Relaxed structures from a DFT study of N on O's site in TeO2 (P41212)

They can include metastable forms and reference structures, such as a clean host or a free molecule. Learned potentials proposed many of the starting structures, and made any amorphous part.

A periodic cell (NO31Te16, charge +5), relaxed in DD-RSH-CAM:
48
Lattice="-9.6885 0 0 0 -9.6885 0 -4.8443 -4.8443 7.7035" pbc="T T T"
Te -9.361 -4.695 0.094
Te -4.682 -4.639 0.062
N -7.574 -9.8 0.261
O -2.769 -0.973 0.398
O -8.033 -6.049 0.596
O -3.172 -5.886 0.645
O -8.076 -1.2 0.678
O -4.12 -3.383 1.32
O -4.209 -8.294 1.404
O -8.946 -3.531 1.453
Te -2.555 -2.262 1.932
Te -2.706 -6.966 2.058
Te -7.307 -6.919 2.082
Te -7.327 -2.376 2.262
O -10.916 -10.37 2.392
O -11.119 -5.456 2.537
O -6.179 -10.477 2.594
O -6.219 -5.405 2.57
O -8.668 -6.634 3.25
O -3.644 -11.336 3.268
O -3.909 -6.426 3.432
O -8.575 -11.436 3.455
Te -9.879 -9.808 3.786
Te -5.023 -9.882 3.924
Te -9.947 -4.961 3.882
Te -5.006 -4.852 3.899
O -6.693 -3.457 4.204
O -11.405 -8.549 4.323
O -6.602 -8.502 4.335
O -11.467 -3.665 4.467
O -10.433 -10.881 5.233
O -5.478 -11.009 5.32
O -10.431 -6.086 5.253
O -5.773 -5.748 5.374
Te -11.831 -12.071 5.728
Te -7.487 -7.636 5.682
Te -7.147 -12.226 5.779
Te -11.867 -7.486 5.77
O -8.515 -4.005 6.186
O -8.314 -9.218 6.333
O -13.102 -9.037 6.408
O -6.075 -13.261 6.962
O -10.615 -7.95 7.044
O -6.136 -7.562 7.009
O -12.954 -4.564 6.977
O -10.767 -12.592 7.175
Te -5.802 -5.475 7.34
Te -9.614 -14.092 7.64

A periodic cell (NO31Te16, charge +4, net moment 1 μB), relaxed in DD-RSH-CAM:
48
Lattice="-9.6885 0 0 0 -9.6885 0 -4.8443 -4.8443 7.7035" pbc="T T T"
Te -4.5 -9.565 0.016
Te -9.45 -4.651 0.014
Te -4.729 -4.764 0.057
N -7.715 -9.784 0.201
O -3.181 -6.065 0.532
O -7.91 -6.003 0.588
O -3.194 -1.386 0.604
O -8.399 -1.115 0.75
O -4.127 -8.553 1.521
O -9.017 -3.55 1.455
O -4.253 -3.788 1.566
Te -2.689 -7.011 2.031
Te -7.327 -6.918 2.071
Te -7.504 -2.291 2.063
Te -2.653 -2.303 2.107
O -11.126 -10.404 2.478
O -6.254 -10.357 2.46
O -11.178 -5.46 2.541
O -6.313 -5.397 2.66
O -8.782 -6.658 3.16
O -3.957 -6.443 3.298
O -8.622 -11.424 3.43
O -3.857 -11.406 3.392
Te -5.071 -9.764 3.737
Te -4.935 -4.746 3.736
Te -9.968 -9.8 3.769
Te -9.926 -5.041 3.838
O -6.579 -3.356 4.139
O -6.625 -8.351 4.293
O -11.433 -8.508 4.365
O -11.434 -3.675 4.452
O -10.442 -10.835 5.245
O -5.737 -10.68 5.243
O -10.362 -6.134 5.252
O -5.573 -5.576 5.398
Te -7.082 -12.012 5.595
Te -11.674 -12.189 5.847
Te -11.859 -7.471 5.848
Te -7.28 -7.659 5.869
O -8.343 -9.178 6.36
O -13.104 -9.007 6.394
O -5.673 -12.692 6.71
O -7.803 -4.285 6.663
O -10.345 -12.758 6.979
O -13.352 -4.426 7.003
O -10.638 -7.987 7.144
O -5.911 -7.983 7.066
Te -5.699 -4.831 7.131

A periodic cell (NO31Te16, charge +3, net moment 2 μB), relaxed in DD-RSH-CAM:
48
Lattice="-9.6885 0 0 0 -9.6885 0 -4.8443 -4.8443 7.7035" pbc="T T T"
O -3.095 -5.959 0.526
O -3.091 -1.343 0.455
O -7.984 -1.077 0.488
O -8.532 -6.957 0.613
N -9.007 -7.985 1.009
O -8.879 -3.663 1.292
O -4.122 -8.414 1.392
O -4.182 -3.638 1.444
Te -2.562 -2.336 1.92
Te -7.48 -2.212 1.853
Te -2.603 -7.042 1.955
O -11.148 -10.422 2.485
O -10.959 -5.547 2.479
O -6.208 -10.296 2.573
Te -7.037 -7.358 2.768
O -6.146 -5.692 2.757
O -8.675 -11.466 3.205
O -3.78 -11.564 3.291
O -3.722 -6.502 3.351
O -8.556 -6.745 3.557
Te -4.851 -10.044 3.799
Te -9.917 -9.906 3.768
Te -9.873 -5.007 3.866
Te -4.893 -4.862 3.921
O -6.539 -3.618 4.242
O -11.38 -8.552 4.359
O -11.314 -3.632 4.351
O -6.487 -8.079 4.469
O -10.335 -10.943 5.241
O -5.579 -10.893 5.257
O -10.441 -6.065 5.279
O -5.404 -5.752 5.499
Te -7.135 -12.295 5.669
Te -11.859 -12.254 5.765
Te -11.887 -7.457 5.759
Te -7.301 -7.224 6.035
O -13.177 -4.164 6.125
O -13.204 -9.081 6.316
O -8.411 -4.145 6.269
O -8.258 -8.856 6.381
O -5.984 -12.933 6.962
O -10.745 -8.001 7.115
O -5.903 -7.798 7.149
O -10.778 -12.785 7.168
Te -4.754 -4.778 7.324
Te -4.82 -9.364 7.569
Te -9.565 -14.264 7.665
Te -9.479 -9.508 7.693

A periodic cell (NO31Te16, charge +2, net moment 1 μB), relaxed in DD-RSH-CAM:
48
Lattice="-9.6885 0 0 0 -9.6885 0 -4.8443 -4.8443 7.7035" pbc="T T T"
O -3.089 -5.954 0.516
O -3.088 -1.179 0.529
O -8.015 -1.072 0.56
O -8.465 -7.056 0.722
N -8.822 -8.203 1.182
O -8.926 -3.641 1.304
O -4.134 -8.398 1.383
O -4.115 -3.564 1.399
Te -2.611 -7.053 1.936
Te -2.556 -2.257 1.918
Te -7.482 -2.22 1.904
O -11.061 -10.365 2.494
O -6.171 -10.357 2.527
Te -7.142 -7.331 2.527
O -10.977 -5.542 2.475
O -6.196 -5.62 2.613
O -8.643 -11.462 3.272
O -3.738 -11.489 3.318
O -3.748 -6.533 3.308
O -8.534 -6.674 3.52
Te -4.88 -9.99 3.793
Te -9.893 -9.884 3.847
Te -9.892 -4.992 3.853
Te -4.983 -4.939 3.887
O -6.586 -8.181 4.317
O -6.54 -3.609 4.317
O -11.381 -8.528 4.379
O -11.37 -3.657 4.356
O -10.387 -10.955 5.264
O -5.574 -10.845 5.26
O -10.435 -6.063 5.264
O -5.545 -5.947 5.329
Te -7.119 -12.282 5.745
Te -11.914 -12.306 5.794
Te -11.892 -7.43 5.773
Te -7.194 -7.247 5.845
O -13.245 -4.2 6.166
O -13.169 -9.072 6.338
O -8.278 -8.883 6.317
O -8.367 -4.137 6.299
O -5.949 -12.826 7.071
O -10.749 -7.949 7.131
O -5.911 -7.879 7.08
O -10.793 -12.849 7.15
Te -14.41 -14.383 7.526
Te -4.805 -9.381 7.569
Te -9.513 -14.32 7.682
Te -9.444 -9.463 7.669

A periodic cell (NO31Te16, charge +1), relaxed in DD-RSH-CAM:
48
Lattice="-9.6885 0 0 0 -9.6885 0 -4.8443 -4.8443 7.7035" pbc="T T T"
O -3.066 -5.929 0.542
O -7.966 -1.052 0.58
O -3.102 -1.102 0.558
O -8.401 -6.811 0.75
N -9.044 -7.996 1.289
O -8.937 -3.61 1.335
O -4.134 -8.363 1.365
O -4.113 -3.528 1.38
Te -2.588 -7.071 1.924
Te -7.445 -2.216 1.907
Te -2.576 -2.218 1.92
Te -7.276 -7.366 2.275
O -6.171 -5.625 2.44
O -11.002 -10.361 2.491
O -6.118 -10.372 2.492
O -10.928 -5.572 2.49
O -8.577 -11.427 3.29
O -3.708 -11.436 3.327
O -3.713 -6.536 3.297
O -8.394 -6.659 3.563
Te -4.937 -9.928 3.837
Te -5.046 -5.01 3.798
Te -9.869 -9.87 3.865
Te -9.873 -5.013 3.887
O -6.604 -3.687 4.309
O -11.397 -8.571 4.411
O -6.566 -8.437 4.369
O -11.355 -3.692 4.387
O -5.561 -10.941 5.235
O -5.572 -6.073 5.213
O -10.338 -10.98 5.256
O -10.422 -6.122 5.262
Te -7.135 -12.292 5.706
Te -7.138 -7.34 5.743
Te -11.906 -12.292 5.792
Te -11.912 -7.454 5.788
O -13.24 -4.114 6.226
O -8.336 -8.945 6.313
O -8.407 -4.141 6.284
O -13.2 -9.073 6.367
O -5.998 -12.811 7.066
O -5.933 -7.901 7.11
O -10.809 -12.828 7.171
O -10.793 -7.971 7.159
Te -4.821 -9.382 7.622
Te -9.502 -14.332 7.699
Te -14.348 -14.232 7.651
Te -9.451 -9.487 7.691

A periodic cell (NO31Te16, net moment 1 μB), relaxed in DD-RSH-CAM:
48
Lattice="-9.6885 0 0 0 -9.6885 0 -4.8443 -4.8443 7.7035" pbc="T T T"
Te -4.653 -9.504 0.003
Te -4.664 -4.657 0.005
O -7.981 -5.958 0.544
O -3.129 -1.124 0.548
O -3.125 -5.971 0.554
O -7.961 -1.082 0.57
O -4.144 -8.384 1.385
O -8.983 -3.515 1.359
O -4.14 -3.542 1.382
N -9.008 -8.455 1.479
Te -7.448 -7.085 1.914
Te -2.599 -7.093 1.926
Te -7.449 -2.236 1.93
Te -2.61 -2.24 1.929
O -6.104 -5.487 2.437
O -11.012 -10.391 2.489
O -6.142 -10.382 2.484
O -10.945 -5.562 2.464
O -8.573 -11.419 3.302
O -3.728 -11.425 3.31
O -3.699 -6.562 3.31
O -8.502 -6.534 3.333
Te -9.873 -9.873 3.846
Te -5.007 -5.011 3.835
Te -5.022 -9.87 3.859
Te -9.855 -5.021 3.852
O -11.42 -8.555 4.392
O -6.583 -8.585 4.397
O -11.418 -3.731 4.374
O -6.563 -3.706 4.412
O -10.406 -11.009 5.217
O -5.52 -10.981 5.248
O -5.546 -6.155 5.186
O -10.36 -6.138 5.233
Te -11.932 -12.303 5.756
Te -7.064 -12.289 5.796
Te -11.921 -7.441 5.773
Te -7.089 -7.446 5.761
O -13.23 -8.971 6.314
O -8.39 -8.978 6.333
O -13.246 -4.189 6.26
O -8.374 -4.126 6.337
O -10.832 -12.84 7.144
O -5.963 -7.963 7.138
O -5.945 -12.813 7.186
O -10.82 -7.965 7.164
Te -14.367 -14.405 7.633
Te -14.35 -9.488 7.691

A periodic cell (NO31Te16, charge -1), relaxed in DD-RSH-CAM:
48
Lattice="-9.6885 0 0 0 -9.6885 0 -4.8443 -4.8443 7.7035" pbc="T T T"
Te -4.651 -4.67 0.016
Te -9.495 -9.478 0.058
O -8.034 -6.011 0.522
O -7.941 -1.192 0.493
O -3.12 -1.121 0.539
O -3.11 -5.965 0.559
O -4.121 -8.393 1.383
O -8.955 -3.58 1.361
O -4.123 -3.532 1.374
N -9.09 -8.446 1.583
Te -7.607 -7.226 1.893
Te -2.571 -7.09 1.931
Te -7.441 -2.273 1.897
Te -2.604 -2.231 1.925
O -6.045 -5.432 2.407
O -11.022 -10.384 2.502
O -6.156 -10.369 2.463
O -10.936 -5.548 2.467
O -8.59 -11.433 3.248
O -3.743 -11.411 3.287
O -3.665 -6.557 3.314
O -8.503 -6.507 3.371
Te -9.84 -9.866 3.823
Te -5.04 -9.853 3.839
Te -5.01 -5.002 3.822
Te -9.838 -5.032 3.861
O -6.598 -8.596 4.403
O -11.398 -8.54 4.387
O -11.425 -3.724 4.398
O -6.578 -3.708 4.404
O -10.37 -10.998 5.202
O -5.53 -10.982 5.217
O -5.546 -6.175 5.165
O -10.376 -6.125 5.252
Te -11.92 -12.283 5.773
Te -7.09 -12.275 5.773
Te -11.93 -7.45 5.777
Te -7.061 -7.423 5.761
O -13.226 -9.006 6.303
O -8.391 -4.13 6.319
O -8.384 -8.969 6.35
O -13.213 -4.09 6.372
O -5.947 -7.951 7.135
O -10.794 -12.803 7.154
O -5.995 -12.775 7.165
O -10.829 -7.982 7.164
Te -9.504 -14.334 7.701
Te -14.34 -9.536 7.686

A periodic cell (NO31Te16, charge +5), relaxed in r2SCAN:
48
Lattice="-9.6885 0 0 0 -9.6885 0 -4.8443 -4.8443 7.7035" pbc="T T T"
Te -4.726 -4.688 0.048
Te -9.413 -4.719 0.096
N -7.63 -9.736 0.229
O -2.831 -0.992 0.4
O -8.015 -6.088 0.559
O -3.153 -5.96 0.581
O -8.093 -1.177 0.596
O -4.161 -3.464 1.402
O -4.231 -8.351 1.469
O -8.96 -3.546 1.477
Te -2.65 -7.032 2.034
Te -2.546 -2.309 1.952
Te -7.269 -6.981 2.068
O -10.892 -10.335 2.34
Te -7.276 -2.422 2.301
O -11.104 -5.435 2.502
O -6.171 -5.395 2.52
O -6.148 -10.456 2.576
O -3.627 -11.374 3.333
O -8.649 -6.667 3.263
O -8.566 -11.458 3.49
O -3.857 -6.494 3.456
Te -9.861 -9.773 3.786
Te -4.983 -9.839 3.935
Te -9.922 -4.936 3.884
Te -4.928 -4.854 3.875
O -6.689 -3.434 4.172
O -11.45 -8.515 4.288
O -6.615 -8.448 4.298
O -11.489 -3.646 4.446
O -10.422 -10.843 5.27
O -10.41 -6.075 5.286
O -5.487 -10.958 5.364
O -5.742 -5.762 5.368
Te -7.487 -7.573 5.69
Te -7.2 -12.166 5.78
Te -11.873 -12.056 5.764
Te -11.92 -7.458 5.784
O -8.505 -4.046 6.171
O -8.33 -9.206 6.305
O -13.145 -9.072 6.36
O -13.012 -4.492 6.876
O -6.068 -13.191 6.985
O -10.669 -7.93 7.108
O -6.108 -7.587 7.051
O -10.748 -12.567 7.21
Te -5.775 -5.426 7.37
Te -9.622 -14.155 7.657
